Relaxed structures: LiAg2In

In LiAg2In, one Li atom in 8 was replaced by Mn, Ga or Sn. All runs used one cell of 32 atoms, in which the atoms and the lattice relaxed.

LiAg2In (Fm-3m), relaxed in PBEsol (Quantum ESPRESSO):
{"group": "Fm-3m", "cell": {"a": 6.477}, "sites": [["Ag", "8c", 0.25, 0.25, 0.25], ["In", "4a", 0, 0, 0], ["Li", "4b", 0, 0, 0.5]]}

Mn substituting for Li in LiAg2In (Fm-3m), 1 in 8, spin-polarized, relaxed in PBEsol (Quantum ESPRESSO):
{"group": "Fm-3m", "cell": {"a": 12.961}, "sites": [["Ag", "32f", 0.1251, 0.1251, 0.3749], ["Ag", "32f", 0.1253, 0.1253, 0.1253], ["In", "8c", 0.25, 0.25, 0.25], ["In", "24e", 0, 0, 0.2494], ["Li", "4a", 0, 0, 0], ["Li", "24d", 0, 0.25, 0.25], ["Mn", "4b", 0, 0, 0.5]]}

Ga substituting for Li in LiAg2In (Fm-3m), 1 in 8, relaxed in PBEsol (Quantum ESPRESSO):
{"group": "Fm-3m", "cell": {"a": 12.98}, "sites": [["Ag", "32f", 0.124, 0.124, 0.376], ["Ag", "32f", 0.1266, 0.1266, 0.1266], ["Ga", "4b", 0, 0, 0.5], ["In", "8c", 0.25, 0.25, 0.25], ["In", "24e", 0, 0, 0.2452], ["Li", "4a", 0, 0, 0], ["Li", "24d", 0, 0.25, 0.25]]}

Sn substituting for Li in LiAg2In (Fm-3m), 1 in 8, relaxed in PBEsol (Quantum ESPRESSO):
{"group": "Fm-3m", "cell": {"a": 13.064}, "sites": [["Ag", "32f", 0.1269, 0.1269, 0.1269], ["Ag", "32f", 0.1278, 0.1278, 0.3722], ["In", "8c", 0.25, 0.25, 0.25], ["In", "24e", 0, 0, 0.2443], ["Li", "4a", 0, 0, 0], ["Li", "24d", 0, 0.25, 0.25], ["Sn", "4b", 0, 0, 0.5]]}
